Relaxed structures: AlBN2

In AlBN2, every Al atom was replaced by Sc, In or Sb. Each began in the structure of AlBN2, and the atoms and the lattice relaxed within its symmetry.

AlBN2 (P-6m2), unstable to distortion according to a learned potential, relaxed in rev-vdW-DF2 (VASP):
{"group": "P-6m2", "cell": {"a": 2.875, "c": 6.905}, "sites": [["Al", "1a", 0, 0, 0], ["B", "1b", 0, 0, 0.5], ["N", "1d", "1/3", "2/3", 0.5], ["N", "1e", "2/3", "1/3", 0]]}

AlBN2 (P-6m2), unstable to distortion according to a learned potential, relaxed in LDA (Quantum ESPRESSO):
{"group": "P-6m2", "cell": {"a": 2.85, "c": 6.761}, "sites": [["Al", "1a", 0, 0, 0], ["B", "1b", 0, 0, 0.5], ["N", "1d", "1/3", "2/3", 0.5], ["N", "1e", "2/3", "1/3", 0]]}

ScBN2 (P-6m2), unstable to distortion according to a learned potential, relaxed in rev-vdW-DF2 (VASP):
{"group": "P-6m2", "cell": {"a": 3.172, "c": 6.516}, "sites": [["B", "1b", 0, 0, 0.5], ["N", "1d", "1/3", "2/3", 0.5], ["N", "1e", "2/3", "1/3", 0], ["Sc", "1a", 0, 0, 0]]}

ScBN2 (P-6m2), unstable to distortion according to a learned potential, relaxed in LDA (Quantum ESPRESSO):
{"group": "P-6m2", "cell": {"a": 3.115, "c": 6.06}, "sites": [["B", "1b", 0, 0, 0.5], ["N", "1d", "1/3", "2/3", 0.5], ["N", "1e", "2/3", "1/3", 0], ["Sc", "1a", 0, 0, 0]]}

InBN2 (P-6m2), unstable to distortion according to a learned potential, relaxed in LDA (Quantum ESPRESSO):
{"group": "P-6m2", "cell": {"a": 3.189, "c": 6.396}, "sites": [["B", "1b", 0, 0, 0.5], ["In", "1a", 0, 0, 0], ["N", "1d", "1/3", "2/3", 0.5], ["N", "1e", "2/3", "1/3", 0]]}

SbBN2 (P-6m2), unstable to distortion according to a learned potential, relaxed in rev-vdW-DF2 (VASP):
{"group": "P-6m2", "cell": {"a": 3.36, "c": 4.958}, "sites": [["B", "1b", 0, 0, 0.5], ["N", "1d", "1/3", "2/3", 0.5], ["N", "1e", "2/3", "1/3", 0], ["Sb", "1a", 0, 0, 0]]}

SbBN2 (P-6m2), unstable to distortion according to a learned potential, relaxed in LDA (Quantum ESPRESSO):
{"group": "P-6m2", "cell": {"a": 3.306, "c": 4.882}, "sites": [["B", "1b", 0, 0, 0.5], ["N", "1d", "1/3", "2/3", 0.5], ["N", "1e", "2/3", "1/3", 0], ["Sb", "1a", 0, 0, 0]]}

ScBN2 (P-6m2), held on the lattice of AlBN2, relaxed in rev-vdW-DF2 (VASP):
{"group": "P-6m2", "cell": {"a": 2.875, "c": 6.906}, "sites": [["B", "1b", 0, 0, 0.5], ["N", "1d", "1/3", "2/3", 0.5], ["N", "1e", "2/3", "1/3", 0], ["Sc", "1a", 0, 0, 0]]}

ScBN2 (P-6m2), held on the lattice of AlBN2, relaxed in LDA (Quantum ESPRESSO):
{"group": "P-6m2", "cell": {"a": 2.85, "c": 6.761}, "sites": [["B", "1b", 0, 0, 0.5], ["N", "1d", "1/3", "2/3", 0.5], ["N", "1e", "2/3", "1/3", 0], ["Sc", "1a", 0, 0, 0]]}
